NaZr2Cl6 (P-31m)

NaZr2Cl6 was derived from NaTi2Cl6 (P-31m) by replacing Ti by Zr.

The geometry is from r2SCAN (our DFT code, 500 eV cutoff) under symmetry constraints. Single-point runs followed with the hybrid HSE06 (our DFT code). Values from PBEsol (our DFT code) and the machine-learned potential SevenNet-0 follow a separate relaxation.

Computing times, on virtual CPUs of a shared AMD EPYC server
Method | k-points | One run
r2SCAN (our DFT code) | 6×6×5 | 34 s on 1 CPU
r2SCAN (VASP) | 6×6×5 | not given
PBEsol (our DFT code) | 6×6×5 | 19 s on 1 CPU
SCAN (VASP) | 6×6×5 | not given
TASK (VASP) | 6×6×5 | not given
HSE06 (our DFT code) | 6×6×5 | 48 s on 4 CPUs
SevenNet-0 | n/a | under 1 s on 1 CPU
One run is the wall time to compute the 9-atom cell from scratch, at fixed geometry with those k-points, plus any analysis of its bands, orbitals and charges, which differs between methods.

A machine-learned potential finds that this structure, once disturbed, distorts and gains at least 40 meV per atom. HSE06 tends to make a metal's bands too wide and its moments too large, so a GGA is often nearer to measurement. The density of states is a broadened average over interpolated bands, and can be 20% or more from the value at the Fermi level itself.

The crystal is trigonal (P-31m). Its primitive cell in fractional coordinates:
a, b, c = 6.119, 6.119, 6.882 Å; α, β, γ = 90°, 90°, 120°
Na 0 0 0
Cl 0.3324 0 0.272
Cl 0.6676 0 0.728
Cl 0 0.3324 0.272
Cl 0 0.6676 0.728
Cl 0.6676 0.6676 0.272
Cl 0.3324 0.3324 0.728
Zr 0.3333 0.6667 0.5
Zr 0.6667 0.3333 0.5

Formation energy (eV/atom): r2SCAN gives −1.890, PBEsol gives −1.709, SevenNet-0 gives −1.683
Volume per atom (Å³): r2SCAN gives 24.79, PBEsol gives 24.41, SevenNet-0 gives 25.25
Density of states at E_F (states/eV per atom): r2SCAN gives 0.97, HSE06 gives 0.78, PBEsol gives 0.90
Highest phonon at Γ (cm⁻¹): PBEsol gives 321, SevenNet-0 gives 254

It has no band gap in r2SCAN, and the states at the Fermi level are mainly Zr d. It has none in HSE06 either. The hybrid HSE06 in the program VASP has no result, as it failed a test of convergence.

At 0 K, PBEsol finds it unstable, with imaginary vibration at the zone centre (down to 146i cm⁻¹).